Relaxed structures: Ga4Te3Se

In Ga4Te3Se, one Se atom in 4 was replaced by S or Bi. All runs used one cell of 32 atoms, in which the atoms and the lattice relaxed.

S substituting for Se in Ga4Te3Se (P3m1), 1 in 4, relaxed in PBE+D3(BJ) (GPAW):
{"group": "P3m1", "cell": {"a": 8.01, "c": 16.401}, "sites": [["Ga", "1a", 0, 0, 0.6789], ["Ga", "1a", 0, 0, 0.8279], ["Ga", "1b", "1/3", "2/3", 0.1678], ["Ga", "1b", "1/3", "2/3", 0.3172], ["Ga", "3d", 0.3265, 0.1632, 0.1674], ["Ga", "3d", 0.3312, 0.1656, 0.3171], ["Ga", "3d", 0.5001, 0.0002, 0.6791], ["Ga", "3d", 0.5002, 0.0004, 0.8281], ["S", "1a", 0, 0, 0.1104], ["Se", "3d", 0.0004, 0.5002, 0.103], ["Te", "1a", 0, 0, 0.3986], ["Te", "1b", "1/3", "2/3", 0.5988], ["Te", "1b", "1/3", "2/3", 0.9074], ["Te", "3d", 0.3329, 0.1664, 0.908], ["Te", "3d", 0.3334, 0.1667, 0.5986], ["Te", "3d", 0.5003, 0.0007, 0.3965]]}

Bi substituting for Se in Ga4Te3Se (P3m1), 1 in 4, relaxed in PBE+D3(BJ) (GPAW):
{"group": "P3m1", "cell": {"a": 8.098, "c": 16.33}, "sites": [["Bi", "1a", 0, 0, 0.083], ["Ga", "1a", 0, 0, 0.6773], ["Ga", "1a", 0, 0, 0.8271], ["Ga", "1b", "1/3", "2/3", 0.1706], ["Ga", "1b", "1/3", "2/3", 0.3217], ["Ga", "3d", 0.001, 0.5005, 0.6774], ["Ga", "3d", 0.0024, 0.5012, 0.8276], ["Ga", "3d", 0.33, 0.165, 0.1679], ["Ga", "3d", 0.3352, 0.1676, 0.3194], ["Se", "3d", 0.5007, 0.0014, 0.1091], ["Te", "1a", 0, 0, 0.3976], ["Te", "1b", "1/3", "2/3", 0.5973], ["Te", "1b", "1/3", "2/3", 0.9085], ["Te", "3d", 0.3336, 0.1668, 0.5985], ["Te", "3d", 0.3341, 0.167, 0.9059], ["Te", "3d", 0.5, 0.0001, 0.3999]]}
